Relaxed structures: GeSi3

One point defect at a time was put into GeSi3: Si vacancy (next to 3 Ge and 1 Si); Si-on-Ge antisite. The perfect cell has 28 atoms. Its lattice was held, and the atoms relaxed.

A neutral Si vacancy (next to 3 Ge and 1 Si) in GeSi3 (R3m), 28-atom cell, spin-polarized, relaxed in PBE (GPAW):
{"group": "R3", "cell": {"a": 10.37, "c": 19.193}, "sites": [["Ge", "3a", 0, 0, 0.3741], ["Ge", "9b", 0.051, 0.2395, 0.0421], ["Ge", "9b", 0.1684, 0.7065, 0.3785], ["Si", "3a", 0, 0, 0.2475], ["Si", "3a", 0, 0, 0.8736], ["Si", "9b", 0.0471, 0.2372, 0.5405], ["Si", "9b", 0.0473, 0.2374, 0.9134], ["Si", "9b", 0.0566, 0.2461, 0.4168], ["Si", "9b", 0.1393, 0.7194, 0.7511], ["Si", "9b", 0.1411, 0.713, 0.8753], ["Si", "9b", 0.1449, 0.7133, 0.25]]}

A neutral Si-on-Ge antisite in GeSi3 (R3m), 28-atom cell, relaxed in PBE (GPAW):
{"group": "R3", "cell": {"a": 10.37, "c": 19.193}, "sites": [["Ge", "9b", 0.0486, 0.2391, 0.3272], ["Ge", "9b", 0.1427, 0.7151, 0.661], ["Si", "3a", 0, 0, 0.0374], ["Si", "3a", 0, 0, 0.1606], ["Si", "3a", 0, 0, 0.5363], ["Si", "3a", 0, 0, 0.6608], ["Si", "9b", 0.0464, 0.2336, 0.7034], ["Si", "9b", 0.0472, 0.2373, 0.827], ["Si", "9b", 0.0474, 0.2382, 0.2003], ["Si", "9b", 0.1426, 0.714, 0.5342], ["Si", "9b", 0.1433, 0.7141, 0.1611], ["Si", "9b", 0.1437, 0.715, 0.0375]]}
